Relaxed structures: Cd2ZnS3

In Cd2ZnS3, a fraction x of the Cd atoms was replaced by Mg. Every composition used one cell of 12 atoms with 4 of these sites, and the atoms and the lattice relaxed.

Cd2ZnS3 (F222), relaxed in PBEsol (VASP):
{"group": "F222", "cell": {"a": 5.641, "b": 5.643, "c": 17.202}, "sites": [["Cd", "8g", 0, 0, 0.3387], ["S", "4d", 0.25, 0.25, 0.75], ["S", "8h", 0.25, 0.25, 0.0722], ["Zn", "4a", 0, 0, 0]]}

Cd2ZnS3 (started in F222), relaxed in LDA (Quantum ESPRESSO):
{"group": "I-4m2", "cell": {"a": 3.943, "c": 17.014}, "sites": [["Cd", "4e", 0, 0, 0.3388], ["S", "2d", 0, 0.5, 0.75], ["S", "4f", 0, 0.5, 0.0721], ["Zn", "2a", 0, 0, 0]]}

MgCdZnS3 (C2221), relaxed in LDA (Quantum ESPRESSO):
{"group": "C222_1", "cell": {"a": 5.502, "b": 16.859, "c": 5.521}, "sites": [["Cd", "4b", 0, 0.412, 0.25], ["Mg", "4b", 0, 0.0873, 0.25], ["S", "4a", 0.2377, 0, 0], ["S", "8c", 0.244, 0.1755, 0.4929], ["Zn", "4b", 0, 0.2496, 0.75]]}

Mg2ZnS3 (I-4m2), relaxed in PBEsol (VASP):
{"group": "I-4m2", "cell": {"a": 3.915, "c": 16.744}, "sites": [["Mg", "4e", 0, 0, 0.3366], ["S", "2d", 0, 0.5, 0.75], ["S", "4f", 0, 0.5, 0.0771], ["Zn", "2a", 0, 0, 0]]}

Mg2ZnS3 (started in I-4m2), relaxed in LDA (CP2K):
{"group": "F222", "cell": {"a": 5.514, "b": 5.515, "c": 16.663}, "sites": [["Mg", "8g", 0, 0, 0.3372], ["S", "4c", 0.25, 0.25, 0.25], ["S", "8h", 0.25, 0.25, 0.5757], ["Zn", "4a", 0, 0, 0]]}
